Relaxed structures: InSbSeTe2

A second layer was laid on a sheet of InSbSeTe2, in different stackings. The atoms and the in-plane lattice relaxed, and the threefold axis kept the layers from sliding.

A sheet of InSbSeTe2, relaxed in PBE+D3(BJ) (VASP):
5
Lattice="4.1729 0 0 -2.0865 3.6139 0 0 0 19.7856" pbc="T T F"
Te 2.086 1.205 6.482
Sb 0 2.409 8.23
Se 0 0 10
In 2.086 1.205 11.769
Te 0 2.409 13.297

A sheet of InSbSeTe2, two layers, parallel, Te over In, relaxed in PBE+D3(BJ) (VASP):
10
Lattice="4.1743 0 0 -2.0872 3.6151 0 0 0 29.6242" pbc="T T F"
Te 2.087 1.205 6.523
Sb 0 2.41 8.268
Se 0 0 10.043
In 2.087 1.205 11.79
Te 0 2.41 13.339
Te 2.087 1.205 16.289
Sb 0 2.41 18.039
Se 0 0 19.812
In 2.087 1.205 21.58
Te 0 2.41 23.107

A sheet of InSbSeTe2, two layers, parallel, Te over Te, relaxed in PBE+D3(BJ) (VASP):
10
Lattice="4.1679 0 0 -2.084 3.6095 0 0 0 30.3242" pbc="T T F"
Te 2.084 1.203 6.451
Sb 0 2.406 8.2
Se 0 0 9.977
In 2.084 1.203 11.737
Te 0 2.406 13.278
Te 0 2.406 17.046
Sb 0 0 18.801
Se 2.084 1.203 20.575
In 0 2.406 22.347
Te 0 0 23.878

A sheet of InSbSeTe2, two layers, turned 180°, Te over In, relaxed in PBE+D3(BJ) (VASP):
10
Lattice="4.1809 0 0 -2.0905 3.6208 0 0 0 29.6242" pbc="T T F"
Te 2.09 1.207 6.576
Sb 0 2.414 8.316
Se 0 0 10.089
In 2.09 1.207 11.828
Te 0 2.414 13.375
Te 2.09 1.207 16.257
Sb 0 0 18.001
Se 0 2.414 19.767
In 2.09 1.207 21.527
Te 0 0 23.053

A sheet of InSbSeTe2, two layers, turned 180°, Te over Se, relaxed in PBE+D3(BJ) (VASP):
10
Lattice="4.1762 0 0 -2.0881 3.6167 0 0 0 29.6242" pbc="T T F"
Te 2.088 1.206 6.514
Sb 0 2.411 8.256
Se 0 0 10.033
In 2.088 1.206 11.784
Te 0 2.411 13.32
Te 0 0 16.303
Sb 0 2.411 18.055
Se 2.088 1.206 19.822
In 0 0 21.588
Te 0 2.411 23.115
